Relaxed structures: PtSb2

In PtSb2, every Sb atom was replaced by As or Bi. Each began in the structure of PtSb2, and the atoms and the lattice relaxed within its symmetry.

PtBi2 (Pa-3), relaxed in PBEsol (VASP):
{"group": "Pa-3", "cell": {"a": 6.724}, "sites": [["Bi", "8c", 0.1302, 0.6302, 0.8698], ["Pt", "4a", 0, 0, 0]]}

PtBi2 (Pa-3), held on the lattice of PtSb2, relaxed in PBEsol (VASP):
{"group": "Pa-3", "cell": {"a": 6.459}, "sites": [["Bi", "8c", 0.1304, 0.6304, 0.8696], ["Pt", "4a", 0, 0, 0]]}
